Relaxed structures: In2ZrCl6

Films of In2ZrCl6 with (001) faces were cut to different thicknesses. Each has the bulk's composition, and bare surfaces. Indices refer to the conventional cell of the ordered crystal (C2/m). On the hexagonal axes of the simpler crystal in which Zr and In aren't told apart, (001) is of the type {0001}. The in-plane lattice was held at the bulk's, and all atoms relaxed.

The (001) surface of In2ZrCl6 (C2/m), 5.7 Å film, relaxed in PBEsol (VASP):
9
Lattice="7.0008 0.0083 0 -3.4917 6.0679 0 0 0 15.7906" pbc="T T F"
Cl 1.728 1.019 6.491
Cl 5.238 1.026 6.487
Cl 3.49 4.071 6.491
In -0.014 4.06 7.05
Zr 6.981 0.02 7.895
In 3.484 2.039 8.74
Cl -0.02 2.028 9.3
Cl -1.768 5.073 9.304
Cl 1.742 5.08 9.3

The (001) surface of In2ZrCl6 (C2/m), 11.5 Å film, relaxed in PBEsol (VASP):
18
Lattice="7.0008 0.0083 0 -3.4917 6.0679 0 0 0 21.5164" pbc="T T F"
Cl 1.728 1.025 6.422
Cl 5.226 1.033 6.418
Cl 3.485 4.067 6.422
In -0.024 4.065 6.947
Zr 6.975 0.023 7.8
In 3.478 2.043 8.764
Cl -0.026 2.038 9.211
Cl -1.769 5.073 9.216
Cl 1.731 5.08 9.211
Cl 1.72 1.03 12.305
Cl 5.219 1.037 12.3
Cl 3.476 4.072 12.305
In -0.028 4.068 12.752
Zr 6.968 0.027 13.716
In 3.475 2.045 14.569
Cl -0.035 2.043 15.094
Cl -1.776 5.077 15.099
Cl 1.722 5.085 15.094

The (001) surface of In2ZrCl6 (C2/m), 17.2 Å film, relaxed in PBEsol (VASP):
27
Lattice="7.0008 0.0083 0 -3.4917 6.0679 0 0 0 27.2421" pbc="T T F"
Cl 1.711 1.036 6.324
Cl 5.209 1.043 6.321
Cl 3.467 4.076 6.324
In -0.035 4.072 6.85
Zr 6.959 0.032 7.701
In 3.463 2.052 8.671
Cl -0.042 2.046 9.115
Cl -1.785 5.082 9.117
Cl 1.716 5.09 9.115
Cl 1.718 1.036 12.233
Cl 5.208 1.044 12.231
Cl 3.47 4.07 12.233
In -0.034 4.071 12.652
Zr 6.962 0.031 13.621
In 3.465 2.05 14.59
Cl -0.039 2.051 15.009
Cl -1.777 5.078 15.012
Cl 1.713 5.085 15.009
Cl 1.715 1.032 18.127
Cl 5.215 1.039 18.125
Cl 3.473 4.075 18.127
In -0.032 4.07 18.571
Zr 6.964 0.03 19.541
In 3.466 2.05 20.392
Cl -0.037 2.045 20.918
Cl -1.779 5.079 20.921
Cl 1.719 5.086 20.918
